Relaxed structures: CaSnSiO5

In CaSnSiO5, one Sn atom in 4 was replaced by Al, Fe or Ge. All runs used one cell of 32 atoms, in which the atoms and the lattice relaxed.

CaSnSiO5 (C2/c), relaxed in PBE (VASP):
{"group": "C2/c", "cell": {"a": 6.799, "b": 8.996, "c": 7.267, "beta": 113.66}, "sites": [["Ca", "4e", 0, 0.1631, 0.25], ["O", "4e", 0, 0.4115, 0.25], ["O", "8f", 0.1087, 0.2859, 0.6278], ["O", "8f", 0.1746, 0.0654, 0.9107], ["Si", "4e", 0, 0.1808, 0.75], ["Sn", "4b", 0, 0.5, 0]]}

Al substituting for Sn in CaSnSiO5 (C2/c), 1 in 4, spin-polarized, relaxed in PBE (VASP):
{"group": "P-1", "cell": {"a": 6.724, "b": 7.975, "c": 8.008, "alpha": 67.88, "beta": 86.57, "gamma": 86.79}, "sites": [["Al", "1a", 0, 0, 0], ["Ca", "2i", 0.1034, 0.5611, 0.2238], ["Ca", "2i", 0.3472, 0.9733, 0.2984], ["O", "2i", 0.0336, 0.2283, 0.3615], ["O", "2i", 0.0378, 0.8565, 0.2675], ["O", "2i", 0.1227, 0.8069, 0.9617], ["O", "2i", 0.2035, 0.4753, 0.901], ["O", "2i", 0.2119, 0.3947, 0.5273], ["O", "2i", 0.2493, 0.1159, 0.9849], ["O", "2i", 0.2997, 0.0299, 0.5967], ["O", "2i", 0.3762, 0.714, 0.5399], ["O", "2i", 0.4573, 0.6571, 0.2217], ["O", "2i", 0.4724, 0.2653, 0.1368], ["Si", "2i", 0.1254, 0.1931, 0.5608], ["Si", "2i", 0.3698, 0.3043, 0.9433], ["Sn", "1h", 0.5, 0.5, 0.5], ["Sn", "2i", 0.2473, 0.7531, 0.7536]]}

Fe substituting for Sn in CaSnSiO5 (C2/c), 1 in 4, spin-polarized, relaxed in PBE (VASP):
{"group": "P-1", "cell": {"a": 6.727, "b": 7.921, "c": 8.03, "alpha": 68.47, "beta": 86.63, "gamma": 86.73}, "sites": [["Ca", "2i", 0.1021, 0.5619, 0.2248], ["Ca", "2i", 0.3652, 0.9608, 0.2867], ["Fe", "1a", 0, 0, 0], ["O", "2i", 0.0339, 0.2356, 0.3548], ["O", "2i", 0.0481, 0.8479, 0.2809], ["O", "2i", 0.1138, 0.8078, 0.9619], ["O", "2i", 0.2061, 0.475, 0.9023], ["O", "2i", 0.2114, 0.3963, 0.5276], ["O", "2i", 0.2662, 0.1091, 0.9743], ["O", "2i", 0.2942, 0.0303, 0.5969], ["O", "2i", 0.3812, 0.7155, 0.5413], ["O", "2i", 0.4543, 0.6558, 0.2227], ["O", "2i", 0.4758, 0.2612, 0.1353], ["Si", "2i", 0.1225, 0.1963, 0.5548], ["Si", "2i", 0.3728, 0.3032, 0.9423], ["Sn", "1h", 0.5, 0.5, 0.5], ["Sn", "2i", 0.247, 0.7546, 0.7521]]}

Ge substituting for Sn in CaSnSiO5 (C2/c), 1 in 4, relaxed in PBE (VASP):
{"group": "P-1", "cell": {"a": 6.749, "b": 7.935, "c": 7.953, "alpha": 68.39, "beta": 86.85, "gamma": 86.19}, "sites": [["Ca", "2i", 0.1312, 0.214, 0.5397], ["Ca", "2i", 0.3898, 0.2811, 0.9485], ["Ge", "1h", 0.5, 0.5, 0.5], ["O", "2i", 0.0297, 0.3593, 0.237], ["O", "2i", 0.0431, 0.279, 0.8471], ["O", "2i", 0.1254, 0.9614, 0.7864], ["O", "2i", 0.202, 0.9032, 0.4695], ["O", "2i", 0.2359, 0.523, 0.3898], ["O", "2i", 0.2881, 0.9708, 0.107], ["O", "2i", 0.296, 0.5925, 0.0242], ["O", "2i", 0.3818, 0.5346, 0.6957], ["O", "2i", 0.4582, 0.2337, 0.641], ["O", "2i", 0.47, 0.1386, 0.27], ["Si", "2i", 0.1313, 0.5544, 0.1958], ["Si", "2i", 0.3754, 0.9406, 0.3072], ["Sn", "1a", 0, 0, 0], ["Sn", "2i", 0.252, 0.7465, 0.7447]]}
